Relaxed structures from a DFT study of interstitial As in InP (F-43m)

They can include metastable forms and reference structures, such as a clean host or a free molecule. Learned potentials proposed many of the starting structures, and made any amorphous part.

A periodic cell (AsIn27P27, atomic moments summing to 0.5 μB), relaxed in r2SCAN+rVV10:
55
Lattice="-8.8286 0 8.8286 0 8.8286 8.8286 -8.8286 8.8286 0" pbc="T T T"
P -7.981 9.673 2.075
In -0.209 2.987 3.128
In -5.818 8.605 3.093
P -4.398 4.394 4.407
P -7.362 7.224 4.532
P -10.401 10.257 4.542
In -5.839 5.827 5.933
In -8.829 8.794 5.907
In -5.899 11.742 5.861
In -11.79 11.796 5.936
P -7.364 4.376 7.318
P -4.379 7.35 7.349
P -13.191 10.207 7.279
P -10.294 7.295 7.367
P -7.353 10.276 7.355
P -10.279 13.26 7.358
In -5.651 3.05 8.562
In -8.797 5.843 8.829
In -11.75 8.799 8.825
In -5.866 8.81 8.81
In -8.825 11.766 8.81
In -5.885 14.689 8.803
In -11.658 14.81 8.823
P -13.104 13.352 10.217
P -10.305 4.389 10.289
P -13.234 7.317 10.281
P -7.342 7.329 10.279
P -10.297 10.282 10.279
P -4.396 10.278 10.287
P -7.352 13.234 10.285
P -10.244 16.224 10.294
As -15.157 11.289 10.896
In -8.825 8.804 11.739
In -11.792 11.767 11.718
In -5.865 11.77 11.741
In -14.704 14.652 11.713
In -11.755 5.876 11.771
In -8.827 14.714 11.756
In -11.754 17.642 11.764
P -10.278 7.341 13.237
P -7.347 10.285 13.192
P -10.311 13.226 13.2
P -13.234 16.128 13.188
P -13.209 10.259 13.254
P -16.207 13.252 13.263
In -5.862 8.803 14.613
In -8.823 11.772 14.64
In -11.733 8.817 14.716
In -17.633 14.734 14.738
In -11.77 14.692 14.694
P -10.271 10.322 16.154
P -13.246 13.213 16.16
P -16.124 16.203 16.155
In -8.799 8.829 17.55
In -11.773 11.755 17.637

A periodic cell (AsIn27P27, atomic moments summing to 0.5 μB), relaxed in r2SCAN+rVV10:
55
Lattice="-8.8286 0 8.8286 0 8.8286 8.8286 -8.8286 8.8286 0" pbc="T T T"
In -2.966 5.838 2.94
In -5.912 8.812 2.908
In -0.061 2.919 2.955
P -10.322 10.216 4.349
P -4.469 4.386 4.366
P -7.38 7.323 4.382
In -2.9 2.946 5.686
In -0.076 5.813 5.882
In -5.904 5.873 5.859
In -8.835 8.81 5.856
In -2.966 8.794 5.858
In -5.923 11.751 5.861
P -7.38 4.4 7.332
P -10.302 7.33 7.328
P -4.434 7.321 7.339
P -7.391 10.277 7.341
P -10.336 13.208 7.322
P -12.512 11.042 7.889
As -14.143 9.417 7.972
In -2.978 5.831 8.8
In -8.851 5.865 8.822
In -5.921 8.795 8.794
In -0.009 8.795 8.789
In -8.875 11.756 8.801
In -5.92 14.71 8.791
In -6.012 3.084 8.991
In -11.624 8.731 8.956
P -4.439 10.274 10.239
P -10.317 16.138 10.247
P -10.324 4.386 10.285
P -13.249 7.282 10.329
P -7.376 7.326 10.296
P -16.278 10.289 10.341
P -7.386 13.22 10.26
P -10.242 10.287 10.391
P -13.26 13.282 10.391
In -2.961 8.794 11.67
In -5.909 11.754 11.697
In -8.855 14.689 11.741
In -5.931 5.881 11.81
In -8.822 8.78 11.802
In -11.797 11.746 11.789
P -10.325 7.307 13.23
P -13.278 10.264 13.233
P -7.367 10.307 13.203
P -16.237 13.215 13.237
P -10.305 13.221 13.245
P -13.207 16.148 13.185
In -6.021 8.646 14.503
In -8.848 11.735 14.711
In -11.795 14.685 14.709
P -16.297 16.073 16.13
P -10.325 10.261 16.163
P -13.276 13.217 16.161
In -11.786 11.761 17.618

A periodic cell (AsIn27P27, charge +2, atomic moments summing to 0.5 μB), relaxed in r2SCAN+rVV10:
55
Lattice="-8.8286 0 8.8286 0 8.8286 8.8286 -8.8286 8.8286 0" pbc="T T T"
In -2.939 2.921 0.03
In -8.834 5.891 2.944
In -5.86 2.921 2.955
In -2.921 5.803 2.971
In -11.766 8.815 2.953
In -6.129 8.81 2.972
In -8.849 11.763 2.958
P -4.418 4.392 4.432
P -10.296 10.277 4.421
P -7.384 7.285 4.487
In -8.796 2.914 5.924
In -5.862 5.845 5.926
In -11.776 5.892 5.889
In -0.008 5.877 5.882
In -8.837 8.827 5.887
In -11.754 11.765 5.871
In -2.929 8.807 5.974
In -5.971 11.854 5.975
P -10.238 7.29 7.341
P -13.271 10.311 7.313
P -7.339 4.385 7.386
P -4.427 7.342 7.377
P -7.345 10.262 7.374
P -10.311 13.238 7.352
In -11.755 8.813 8.6
In -2.932 5.9 8.823
In -0.025 8.8 8.824
In -14.703 11.74 8.843
In -8.742 11.852 8.751
In -5.949 14.659 8.774
In -8.797 5.85 8.861
In -5.864 8.82 8.86
P -10.291 4.393 10.301
P -13.238 7.342 10.317
P -7.343 7.342 10.297
P -16.234 10.309 10.273
P -10.278 10.294 10.286
P -4.401 10.282 10.319
P -7.34 13.231 10.34
P -13.281 13.279 10.266
P -10.301 16.167 10.313
As -12.054 9.156 11.503
In -5.894 5.899 11.789
In -8.747 8.808 11.793
In -11.758 12.029 11.782
P -10.303 7.353 13.245
P -16.198 13.238 13.233
P -13.234 16.167 13.248
P -13.267 10.288 13.268
P -7.342 10.304 13.256
P -10.237 13.263 13.314
In -5.892 8.802 14.693
P -10.294 10.302 16.206
P -13.211 13.232 16.209
P -16.195 16.186 16.179

A periodic cell (AsIn64P64, charge +2, atomic moments summing to 0.5 μB), relaxed in r2SCAN+rVV10:
129
Lattice="-11.7714 0 11.7714 0 11.7714 11.7714 -11.7714 11.7714 0" pbc="T T T"
In -2.935 2.931 0.002
In -11.767 11.769 0.004
In -2.936 0 2.934
In -5.878 2.937 2.948
In -8.827 5.893 2.945
In -2.925 5.858 2.975
In -5.916 8.841 2.961
In -11.759 14.707 2.951
P -4.415 4.401 4.428
P -7.349 7.349 4.422
P -10.295 10.299 4.408
P -13.247 13.249 4.406
In -11.761 11.791 5.846
In -8.823 2.938 5.893
In -5.878 5.882 5.893
In -8.81 8.84 5.856
In -2.939 8.836 5.907
In -17.65 11.768 5.892
In -14.711 14.707 5.893
In -11.761 17.654 5.897
P -10.235 7.299 7.306
P -13.271 10.33 7.303
P -10.316 13.264 7.338
P -7.344 4.402 7.357
P -4.416 7.362 7.356
P -7.348 10.295 7.354
P -16.177 13.233 7.365
P -13.253 16.198 7.35
In -11.748 8.816 8.581
In -8.747 11.876 8.737
In -8.797 5.859 8.846
In -2.941 5.9 8.829
In -5.864 8.836 8.832
In -14.712 11.765 8.829
In -2.936 11.773 8.836
In -17.649 14.707 8.831
In -11.762 14.762 8.807
In -11.769 20.601 8.836
P -10.284 4.397 10.294
P -13.245 7.331 10.3
P -7.332 7.348 10.289
P -16.24 10.331 10.27
P -10.264 10.31 10.285
P -4.406 10.302 10.304
P -19.137 13.25 10.294
P -13.281 13.305 10.261
P -7.345 13.255 10.317
P -16.192 16.198 10.289
P -10.297 16.195 10.303
P -13.24 19.13 10.302
As -12.073 9.179 11.475
In -11.74 5.803 11.802
In -14.966 8.816 11.796
In -8.732 8.808 11.796
In -17.697 11.791 11.78
In -5.863 11.774 11.772
In -11.755 12.05 11.783
In -20.592 14.708 11.783
In -14.735 14.763 11.779
In -8.809 14.755 11.766
In -5.916 17.645 11.767
In -17.645 17.655 11.78
In -11.769 17.669 11.772
In -14.706 20.601 11.773
In -8.836 20.602 11.775
P -19.134 10.3 13.246
P -22.069 13.243 13.244
P -4.409 13.247 13.244
P -16.205 13.265 13.224
P -19.126 16.189 13.241
P -13.239 16.196 13.245
P -16.182 19.132 13.241
P -10.295 19.126 13.247
P -13.238 22.07 13.243
P -13.248 4.397 13.259
P -16.237 7.298 13.309
P -10.289 7.358 13.252
P -13.259 10.307 13.278
P -7.331 10.315 13.257
P -10.234 13.3 13.309
P -7.351 16.186 13.26
In -20.6 11.779 14.713
In -8.797 11.755 14.746
In -17.667 14.734 14.725
In -11.778 14.755 14.733
In -20.584 17.646 14.73
In -14.716 17.665 14.712
In -17.644 20.593 14.721
In -11.767 20.602 14.706
In -11.746 8.806 14.812
In -14.808 11.878 14.793
P -13.254 7.347 16.212
P -16.187 10.295 16.194
P -10.287 10.314 16.212
P -19.128 13.245 16.185
P -7.344 13.245 16.199
P -13.226 13.255 16.197
P -22.072 16.189 16.188
P -16.18 16.193 16.186
P -10.284 16.186 16.192
P -19.126 19.135 16.188
P -13.237 19.129 16.178
P -16.187 22.083 16.176
In -20.588 14.733 17.647
In -11.776 17.645 17.627
In -17.664 17.655 17.649
In -14.732 20.593 17.616
In -17.653 11.794 17.66
In -11.771 11.774 17.68
In -14.724 14.727 17.664
In -20.593 20.592 17.67
P -13.239 10.302 19.137
P -16.176 13.245 19.138
P -10.299 13.247 19.134
P -19.127 16.193 19.133
P -13.226 16.187 19.13
P -22.073 19.132 19.132
P -16.2 19.15 19.114
P -19.138 22.082 19.126
In -14.786 17.608 20.529
In -8.837 11.772 20.606
In -17.65 14.726 20.59
In -11.77 14.703 20.607
In -20.602 17.665 20.597
In -17.698 20.593 20.582
P -13.238 13.24 22.077
P -16.185 16.186 22.089
P -19.136 19.128 22.077
P -22.071 22.07 22.076

A periodic cell (AsIn27P27, charge +2, atomic moments summing to 0.5 μB), relaxed in r2SCAN+rVV10:
55
Lattice="-8.8286 0 8.8286 0 8.8286 8.8286 -8.8286 8.8286 0" pbc="T T T"
In -2.924 0.007 2.93
In -3.07 5.752 3.302
P -7.348 7.363 4.396
P -10.286 10.317 4.396
P -4.571 4.238 4.469
In -5.884 5.904 5.864
In -2.942 8.825 5.936
In -8.752 8.902 5.86
In -11.736 11.774 5.882
In -8.794 14.701 5.941
P -7.287 4.248 7.19
P -13.393 10.359 7.199
P -10.277 7.333 7.399
P -4.413 7.322 7.352
P -7.317 10.315 7.379
P -10.304 13.23 7.357
In -8.451 5.809 8.648
In -11.868 9.178 8.687
In -17.643 8.83 8.839
In -5.834 8.836 8.813
In -8.799 11.806 8.813
In -11.757 14.716 8.826
In -14.704 11.783 8.855
As -10.832 6.778 9.769
P -10.327 4.458 10.251
P -13.167 7.312 10.305
P -7.274 7.322 10.279
P -16.17 10.307 10.303
P -4.389 10.296 10.294
P -10.305 10.355 10.281
P -13.223 13.234 10.284
P -7.349 13.263 10.294
P -10.295 16.189 10.29
In -8.953 8.681 11.643
In -5.989 11.666 11.697
In -14.693 8.892 11.83
In -17.584 11.811 11.816
In -11.767 11.808 11.788
In -14.649 14.702 11.785
In -8.827 14.731 11.751
P -7.478 10.177 13.116
P -10.282 13.267 13.234
P -13.205 16.196 13.242
P -10.311 7.311 13.317
P -13.191 10.31 13.273
P -16.14 13.275 13.272
In -5.976 8.778 14.607
In -8.89 11.673 14.608
In -14.692 11.771 14.715
In -11.767 14.708 14.711
P -10.284 10.29 16.205
P -13.231 13.247 16.172
P -16.163 16.192 16.211
In -11.795 11.767 17.618
In -14.69 14.699 17.642

A periodic cell (AsIn27P27, charge +2, atomic moments summing to 0.5 μB), relaxed in r2SCAN+rVV10:
55
Lattice="-8.8286 0 8.8286 0 8.8286 8.8286 -8.8286 8.8286 0" pbc="T T T"
P -4.379 4.446 4.383
P -7.362 7.346 4.382
P -10.259 10.237 4.368
As -5.543 2.699 5.551
In -5.904 5.975 5.896
In -8.807 8.801 5.879
In -2.958 8.822 5.871
In -5.884 11.741 5.864
In -11.514 11.759 5.881
P -7.344 4.367 7.325
P -10.281 7.307 7.32
P -7.352 10.271 7.34
P -4.396 7.348 7.359
P -13.257 10.244 7.37
P -10.265 13.273 7.394
In -8.822 5.846 8.805
In -2.963 5.886 8.844
In -11.685 8.731 8.845
In -5.896 8.802 8.8
In -0.024 8.821 8.836
In -8.808 11.74 8.8
In -14.742 11.764 8.905
P -4.381 10.24 10.248
P -10.283 4.364 10.266
P -13.266 7.335 10.269
P -7.346 7.311 10.271
P -16.197 10.257 10.304
P -10.296 10.297 10.277
P -13.234 13.22 10.3
P -7.396 13.268 10.26
P -10.307 16.164 10.3
In -5.902 11.74 11.526
In -11.657 5.948 11.642
In -8.874 8.732 11.683
In -14.711 8.822 11.766
In -11.784 11.748 11.765
In -17.637 11.756 11.756
In -14.727 14.675 11.751
In -8.852 14.71 11.778
In -11.783 17.628 11.766
P -7.398 10.23 13.238
P -13.241 10.273 13.228
P -16.179 13.207 13.23
P -10.313 13.215 13.218
P -13.226 16.118 13.208
P -10.293 7.331 13.252
In -8.92 11.756 14.719
In -17.637 14.679 14.683
In -11.77 14.672 14.701
In -14.741 17.421 14.706
P -10.317 10.257 16.183
P -13.242 13.204 16.158
P -16.234 16.124 16.221
In -11.772 11.755 17.617
In -14.698 14.675 17.619

A periodic cell (AsIn27P27, charge +1), relaxed in r2SCAN+rVV10:
55
Lattice="-8.8286 0 8.8286 0 8.8286 8.8286 -8.8286 8.8286 0" pbc="T T T"
In -2.922 0.055 2.922
In -5.82 2.922 2.958
In -8.726 6.184 3.004
P -4.377 4.437 4.387
P -10.254 10.307 4.401
P -7.197 7.414 4.516
In -2.921 2.961 5.832
In -5.851 0.024 5.858
In -8.781 2.94 5.871
In -8.798 8.845 5.871
In -5.761 5.872 5.959
In -2.868 8.762 5.955
P -7.345 4.439 7.331
P -10.284 7.381 7.334
P -7.196 10.194 7.298
P -13.223 10.343 7.32
P -10.246 13.244 7.267
P -4.252 7.257 7.466
In -8.746 11.686 8.52
In -14.622 5.989 8.719
In -8.789 0.054 8.789
In -11.736 2.979 8.81
In -5.902 2.952 8.784
In -8.816 5.905 8.805
In -11.753 8.895 8.791
In -5.766 8.759 8.852
In -11.58 14.572 8.969
P -10.265 4.431 10.283
P -13.183 7.395 10.273
P -7.348 7.372 10.272
P -16.154 10.312 10.294
P -4.371 10.327 10.27
As -7.334 13.234 10.266
P -13.319 13.27 10.283
P -10.249 16.27 10.293
P -10.205 10.383 10.365
P -9.576 12.485 11.059
In -11.739 5.901 11.741
In -14.678 8.847 11.737
In -8.804 2.962 11.752
In -5.91 5.936 11.771
In -8.775 8.83 11.783
In -12.092 11.736 11.813
P -10.225 13.179 13.146
P -10.276 7.365 13.212
P -7.314 10.309 13.231
P -16.154 13.242 13.229
P -13.22 16.219 13.199
P -13.254 10.195 13.352
In -8.786 5.92 14.66
In -14.681 11.808 14.706
In -11.76 14.755 14.658
P -13.182 13.271 16.148
P -16.17 16.226 16.14
P -10.272 10.334 16.17

A periodic cell (AsIn27P27, charge +3), relaxed in HSE06:
55
Lattice="-8.8286 0 8.8286 0 8.8286 8.8286 -8.8286 8.8286 0" pbc="T T T"
As -8.818 8.85 2.935
P -4.405 4.418 4.378
P -7.402 7.4 4.355
P -10.26 10.257 4.388
In -5.811 5.829 5.942
In -11.768 5.886 5.897
In -3.005 3.017 5.961
In -8.827 8.841 6.083
P -7.375 4.417 7.352
P -10.315 7.328 7.389
P -4.399 7.396 7.358
P -13.226 10.267 7.36
P -7.314 10.331 7.388
P -10.252 13.241 7.367
In -11.77 2.964 8.816
In -5.79 3.019 8.753
In -2.99 5.821 8.769
In -14.697 5.886 8.824
In -8.805 5.91 8.845
In -11.739 8.837 8.85
In -5.892 8.825 8.849
In -8.826 11.752 8.853
P -10.315 4.445 10.266
P -13.201 7.327 10.272
P -7.343 7.357 10.308
P -16.196 10.255 10.332
P -10.279 10.288 10.313
P -4.43 10.336 10.267
P -13.219 13.241 10.339
P -7.317 13.215 10.271
P -10.233 16.221 10.36
In -8.815 3.144 11.772
In -11.739 5.909 11.775
In -5.886 5.905 11.769
In -14.5 8.842 11.764
In -8.811 8.825 11.775
In -3.131 8.842 11.78
In -11.736 11.752 11.77
In -5.893 11.759 11.777
In -8.82 14.512 11.775
P -10.279 7.357 13.24
P -7.346 10.292 13.237
P -13.201 10.332 13.281
P -10.318 13.213 13.28
P -16.139 13.271 13.277
P -13.258 16.156 13.276
In -8.82 5.904 14.7
In -11.735 8.825 14.695
In -5.89 8.838 14.698
In -14.693 11.788 14.728
In -8.802 11.755 14.694
P -10.317 10.337 16.158
P -13.233 13.252 16.187
P -16.143 16.156 16.157
In -8.809 8.839 17.458

A periodic cell (AsIn27P27, charge +2, net moment 1 μB), relaxed in HSE06:
55
Lattice="-8.8286 0 8.8286 0 8.8286 8.8286 -8.8286 8.8286 0" pbc="T T T"
In -2.922 0.038 2.896
In -5.612 2.915 2.893
In -8.859 6.185 2.888
P -10.287 10.325 4.35
P -4.356 4.457 4.387
P -7.313 7.429 4.39
In -2.902 2.966 5.836
In -5.904 5.879 5.809
In -8.83 8.876 5.831
In -5.835 0.04 5.865
In -11.805 5.975 5.883
In -8.859 2.951 6.113
P -10.273 7.384 7.306
P -4.441 7.355 7.273
P -7.341 10.317 7.281
P -13.22 10.354 7.31
P -10.29 13.288 7.287
P -7.322 4.46 7.363
In -14.589 6.043 8.65
In -2.971 5.895 8.732
In -5.914 8.82 8.737
In -8.888 11.734 8.679
In -8.808 0.047 8.784
In -5.856 2.966 8.809
In -8.837 5.921 8.801
In -11.764 8.846 8.761
P -10.299 4.428 10.243
P -7.345 7.374 10.247
P -4.376 10.244 10.18
P -16.18 10.329 10.247
P -10.314 10.31 10.233
As -7.333 13.238 10.239
P -10.359 16.244 10.175
P -13.218 7.398 10.258
P -13.233 13.288 10.253
In -8.823 2.974 11.712
In -11.748 5.916 11.697
In -5.889 5.911 11.717
In -8.865 8.797 11.676
In -14.697 8.883 11.703
In -11.826 11.764 11.684
P -8.475 12.194 12.096
P -7.424 10.384 13.143
P -10.304 7.375 13.188
P -13.247 10.327 13.198
P -10.245 13.198 13.174
P -16.185 13.271 13.174
P -13.244 16.222 13.169
In -8.823 5.908 14.629
In -11.808 8.82 14.629
In -14.735 11.802 14.633
P -13.232 13.244 16.103
P -16.207 16.238 16.095
P -10.376 10.253 16.172
In -11.772 11.809 17.616

A periodic cell (AsIn27P27, charge +1), relaxed in HSE06:
55
Lattice="-8.8286 0 8.8286 0 8.8286 8.8286 -8.8286 8.8286 0" pbc="T T T"
In -5.87 5.846 0.024
In -5.876 2.922 2.956
In -8.806 5.847 2.957
In -2.911 5.868 2.994
In -5.791 8.749 3.039
In -8.878 11.691 3.22
P -4.402 4.386 4.43
P -7.34 7.304 4.451
P -10.385 10.173 4.474
In -5.833 5.874 5.92
In -8.796 8.806 5.901
In -2.914 8.795 5.918
In -5.855 11.732 5.931
In -11.754 11.753 5.899
In -8.82 14.689 5.93
P -10.384 7.37 7.277
P -13.184 10.174 7.271
P -7.385 4.312 7.412
P -4.386 7.333 7.396
P -7.347 10.267 7.377
P -10.284 13.199 7.376
In -8.86 6.162 8.807
In -5.849 8.835 8.842
In -14.427 11.709 8.77
In -8.812 11.744 8.849
In -2.947 11.712 8.828
In -11.727 14.693 8.84
In -8.864 17.566 8.793
In -11.763 8.807 8.863
P -8.166 3.641 9.486
P -10.247 4.308 10.275
P -13.208 7.302 10.32
P -7.328 7.406 10.336
As -16.186 10.247 10.289
P -10.285 10.266 10.313
P -4.403 10.277 10.329
P -13.162 13.21 10.315
P -7.342 13.208 10.316
P -10.284 16.136 10.329
In -5.977 5.744 11.687
In -8.824 8.834 11.815
In -11.729 11.731 11.805
In -11.823 17.561 11.759
P -13.309 16.07 13.179
P -10.268 7.329 13.275
P -13.2 10.277 13.287
P -7.333 10.277 13.258
P -16.176 13.202 13.324
P -10.275 13.211 13.26
In -8.831 11.715 14.712
In -11.822 14.65 14.666
In -14.733 17.561 14.667
P -10.286 10.264 16.201
P -13.226 13.209 16.213
P -16.16 16.132 16.202

A periodic cell (AsIn27P27, net moment 1 μB), relaxed in HSE06:
55
Lattice="-8.8286 0 8.8286 0 8.8286 8.8286 -8.8286 8.8286 0" pbc="T T T"
In -8.628 6.208 2.745
In -2.921 0.102 2.857
In -5.873 2.975 2.902
P -4.386 4.443 4.347
P -7.288 7.453 4.417
P -10.274 10.359 4.351
In -2.926 2.992 5.829
In -5.862 5.889 5.822
In -11.752 6.102 5.827
In -8.782 8.942 5.835
In -8.771 2.824 5.972
P -7.344 4.431 7.305
P -4.404 7.343 7.322
P -10.223 7.436 7.299
P -13.211 10.319 7.286
P -7.321 10.357 7.327
P -10.272 13.272 7.292
In -5.861 2.951 8.758
In -8.806 5.919 8.772
In -2.907 5.888 8.781
In -11.735 8.858 8.761
In -5.861 8.855 8.768
In -8.835 11.808 8.787
As -7.204 13.335 10.11
P -10.273 4.431 10.222
P -13.202 7.364 10.19
P -7.34 7.392 10.243
P -16.16 10.304 10.23
P -10.301 10.302 10.234
P -4.407 10.352 10.224
P -13.233 13.256 10.246
P -10.318 16.262 10.217
In -8.794 2.976 11.692
In -11.752 5.91 11.685
In -5.871 5.917 11.707
In -14.696 8.804 11.66
In -8.821 8.862 11.72
In -11.92 11.641 11.679
P -9.288 12.787 12.195
P -13.225 16.262 13.127
P -10.274 7.352 13.173
P -13.3 10.195 13.202
P -7.323 10.298 13.197
P -16.152 13.26 13.174
P -10.837 12.822 13.722
In -8.789 5.909 14.649
In -5.857 8.859 14.637
In -14.684 11.785 14.637
In -11.756 8.798 14.657
P -13.114 13.231 16.011
P -16.123 16.195 16.1
P -10.292 10.202 16.189
In -14.527 14.724 17.421
In -11.734 11.786 17.575
In -17.596 17.63 17.596

A periodic cell (AsIn27P27, charge -1), relaxed in HSE06:
55
Lattice="-8.8286 0 8.8286 0 8.8286 8.8286 -8.8286 8.8286 0" pbc="T T T"
In -5.837 5.863 0.037
In -8.812 11.72 2.922
P -4.385 4.383 4.386
P -7.339 7.33 4.372
P -10.298 10.237 4.362
In -5.771 0.292 5.777
In -8.826 3.024 5.835
In -5.844 5.89 5.845
In -0.05 5.866 5.845
In -11.725 11.738 5.837
In -8.816 8.803 5.85
P -7.331 4.439 7.332
P -10.293 7.328 7.328
P -4.37 7.331 7.341
P -7.333 10.243 7.337
P -10.301 13.148 7.31
P -13.178 10.376 7.388
P -8.208 15.625 8.206
In -8.843 0.205 8.837
In -5.836 3.026 8.828
In -8.82 5.886 8.822
In -11.748 8.812 8.799
In -5.848 8.804 8.82
In -8.798 11.742 8.799
In -2.916 11.72 8.816
In -11.69 14.691 8.792
P -10.274 4.377 10.279
P -7.325 7.329 10.298
P -13.207 7.355 10.293
P -4.356 10.236 10.302
P -16.109 10.345 10.281
P -10.277 10.277 10.282
P -7.302 13.148 10.295
P -13.201 13.281 10.31
P -10.255 16.174 10.258
In -11.746 5.858 11.744
In -14.696 8.819 11.75
In -5.834 11.737 11.722
In -11.752 11.762 11.75
In -8.786 14.688 11.685
In -11.737 17.532 11.744
In -8.797 8.813 11.752
In -14.724 14.688 11.824
P -10.294 7.356 13.206
P -13.226 10.288 13.225
P -7.382 10.375 13.182
P -16.219 13.153 13.214
P -10.304 13.278 13.196
P -13.224 16.174 13.23
In -11.752 8.82 14.693
In -14.703 11.758 14.705
In -11.815 14.685 14.721
As -15.268 15.65 15.266
P -10.282 10.347 16.107
P -13.2 13.147 16.216

A periodic cell (AsIn27P27, net moment 1 μB), relaxed in HSE06:
55
Lattice="-8.8286 0 8.8286 0 8.8286 8.8286 -8.8286 8.8286 0" pbc="T T T"
In -5.855 5.83 0.023
In -5.858 2.923 2.974
In -8.807 5.831 2.978
In -2.893 5.837 2.998
In -5.795 8.662 3.029
In -8.847 11.627 3.062
P -4.379 4.385 4.444
P -7.336 7.265 4.479
P -10.347 10.174 4.467
In -5.83 5.832 5.928
In -8.796 8.802 5.881
In -2.903 8.789 5.923
In -11.758 11.715 5.901
In -5.874 11.732 5.873
In -8.812 14.668 5.908
P -7.237 4.206 7.262
P -10.367 7.384 7.297
P -13.195 10.18 7.315
P -4.388 7.325 7.39
P -7.348 10.276 7.359
P -10.294 13.194 7.366
In -5.795 8.901 8.813
In -14.612 11.629 8.812
In -8.816 11.749 8.842
In -2.96 11.671 8.846
In -11.754 14.669 8.847
In -8.823 17.567 8.834
In -8.744 6.484 8.894
In -11.778 8.808 8.866
P -8.419 4.15 9.271
P -13.176 7.261 10.321
P -10.299 10.28 10.312
P -13.236 13.176 10.275
P -7.336 13.194 10.326
P -10.284 16.109 10.328
P -10.411 4.183 10.432
P -7.201 7.594 10.448
As -16.115 10.148 10.376
P -4.386 10.257 10.365
In -5.958 5.767 11.703
In -11.789 11.735 11.784
In -11.792 17.544 11.793
In -8.837 8.902 11.857
P -13.268 16.04 13.222
P -10.26 7.328 13.267
P -13.212 10.232 13.276
P -7.298 10.263 13.277
P -16.211 13.176 13.257
P -10.279 13.161 13.256
In -8.813 11.681 14.709
In -11.778 14.603 14.71
In -14.694 17.549 14.695
P -10.269 10.243 16.22
P -13.232 13.161 16.209
P -16.157 16.109 16.203

A periodic cell (AsIn27P27, charge -3), relaxed in HSE06:
55
Lattice="-8.8286 0 8.8286 0 8.8286 8.8286 -8.8286 8.8286 0" pbc="T T T"
In -5.899 8.798 2.91
In -8.841 11.742 2.994
P -10.323 10.177 4.323
P -4.373 4.38 4.376
P -7.364 7.277 4.358
In -8.832 8.782 5.836
In -11.667 11.733 5.798
In -5.854 5.869 5.854
In -2.909 8.795 5.897
In -6.362 0.643 6.373
P -7.337 4.406 7.335
P -10.312 7.281 7.303
P -7.328 10.205 7.335
P -10.244 13.158 7.28
P -4.356 7.276 7.364
P -13.106 10.424 7.372
In -8.274 0.598 8.284
P -8.472 15.824 8.458
In -8.818 5.873 8.817
In -11.771 8.789 8.766
In -5.831 8.78 8.837
In -8.794 11.725 8.8
In -2.984 11.733 8.843
In -11.684 14.598 8.825
In -14.645 11.819 8.857
P -10.089 16.068 10.088
P -10.29 4.378 10.293
P -13.253 7.339 10.254
P -7.301 7.279 10.313
P -10.269 10.218 10.273
P -4.314 10.17 10.331
P -13.185 13.223 10.323
P -7.272 13.155 10.252
P -16.126 10.405 10.376
In -11.753 5.892 11.74
In -11.75 11.684 11.749
In -5.793 11.725 11.674
In -8.824 14.597 11.683
In -11.692 17.308 11.707
In -8.767 8.785 11.771
In -14.669 14.618 11.834
P -7.369 10.414 13.111
P -10.263 7.334 13.244
P -13.233 10.234 13.236
P -10.321 13.222 13.185
P -16.231 13.183 13.265
P -13.312 16.124 13.312
In -8.857 11.814 14.64
In -14.7 11.753 14.708
In -11.832 14.618 14.667
In -17.554 14.849 14.839
As -15.055 15.793 15.041
P -10.369 10.395 16.128
P -13.25 13.179 16.237
In -14.848 14.845 17.542

A periodic cell (AsIn27P27, charge -2, net moment 1 μB), relaxed in HSE06:
55
Lattice="-8.8286 0 8.8286 0 8.8286 8.8286 -8.8286 8.8286 0" pbc="T T T"
In -8.833 11.726 2.953
P -10.317 10.181 4.309
P -4.378 4.378 4.38
P -7.358 7.298 4.355
In -5.845 5.889 5.845
In -8.828 8.797 5.832
In -11.686 11.718 5.784
In -5.872 11.748 5.879
In -8.797 14.773 5.982
In -6.228 0.545 6.231
P -7.331 4.428 7.329
P -10.307 7.307 7.308
P -7.328 10.212 7.336
P -10.283 13.128 7.301
P -4.353 7.297 7.36
P -13.13 10.432 7.398
In -8.323 0.509 8.329
P -8.448 15.753 8.441
In -8.817 5.892 8.816
In -11.772 8.787 8.784
In -5.828 8.795 8.834
In -8.798 11.713 8.803
In -2.946 11.722 8.84
In -11.692 14.624 8.822
In -14.625 11.89 8.863
P -10.086 16.087 10.085
P -10.275 4.38 10.281
P -13.241 7.324 10.265
P -7.308 7.305 10.311
P -10.28 10.229 10.283
P -4.301 10.175 10.325
P -16.084 10.405 10.322
P -7.292 13.127 10.284
P -13.183 13.272 10.353
In -11.748 5.867 11.739
In -14.71 8.797 11.733
In -5.781 11.713 11.687
In -8.819 14.623 11.689
In -11.696 17.314 11.711
In -8.787 8.785 11.773
In -11.755 11.701 11.754
In -14.697 14.664 11.853
P -7.398 10.427 13.132
P -10.27 7.321 13.237
P -13.23 10.243 13.233
P -16.231 13.163 13.247
P -10.349 13.27 13.181
P -13.341 16.181 13.342
In -8.866 11.882 14.624
In -11.733 8.795 14.709
In -11.847 14.663 14.692
As -15.125 15.7 15.112
P -10.32 10.396 16.091
P -13.231 13.159 16.235
In -14.81 14.772 17.611
